Relaxed structures: ScAlN2

The Al and Sc atoms of ScAlN2 were arranged in different patterns on the sites that they share. All patterns used one cell of 12 atoms with 6 of these sites, and the atoms and the lattice relaxed.

ScAlN2 (Cm), relaxed in r2SCAN+D3(BJ):
{"group": "Cm", "cell": {"a": 9.998, "b": 3.01, "c": 8.645, "beta": 115.51}, "sites": [["Al", "2a", 0.1675, 0.5, 0.831], ["Al", "2a", 0.168, 0.5, 0.3404], ["Al", "2a", 0.3299, 0, 0.6645], ["N", "2a", 0.0008, 0, 0.7491], ["N", "2a", 0.0122, 0, 0.2575], ["N", "2a", 0.1669, 0.5, 0.0787], ["N", "2a", 0.1787, 0.5, 0.5905], ["N", "2a", 0.3193, 0, 0.9], ["N", "2a", 0.3229, 0, 0.4206], ["Sc", "2a", 0.003, 0, 0.5067], ["Sc", "2a", 0.3337, 0, 0.1681], ["Sc", "2a", 0.4972, 0.5, 0.993]]}

ScAlN2 (R-3m), relaxed in r2SCAN+D3(BJ):
{"group": "R-3m", "cell": {"a": 3.025, "c": 14.69}, "sites": [["Al", "3b", 0, 0, 0.5], ["N", "6c", 0, 0, 0.2433], ["Sc", "3a", 0, 0, 0]]}

ScAlN2 (C2/m), relaxed in r2SCAN:
{"group": "C2/m", "cell": {"a": 10.076, "b": 3.059, "c": 8.482, "beta": 114.69}, "sites": [["Al", "2a", 0, 0, 0], ["Al", "4i", 0.1671, 0.5, 0.8414], ["N", "4i", 0.0111, 0, 0.7685], ["N", "4i", 0.166, 0.5, 0.072], ["N", "4i", 0.1683, 0.5, 0.594], ["Sc", "2c", 0, 0, 0.5], ["Sc", "4i", 0.1635, 0.5, 0.3209]]}

ScAlN2 (C2/m), relaxed in r2SCAN+D3(BJ):
{"group": "C2/m", "cell": {"a": 10.034, "b": 3.046, "c": 8.454, "beta": 114.72}, "sites": [["Al", "2a", 0, 0, 0], ["Al", "4i", 0.1676, 0.5, 0.8413], ["N", "4i", 0.0114, 0, 0.7685], ["N", "4i", 0.1659, 0.5, 0.0721], ["N", "4i", 0.1684, 0.5, 0.594], ["Sc", "2c", 0, 0, 0.5], ["Sc", "4i", 0.1631, 0.5, 0.3212]]}
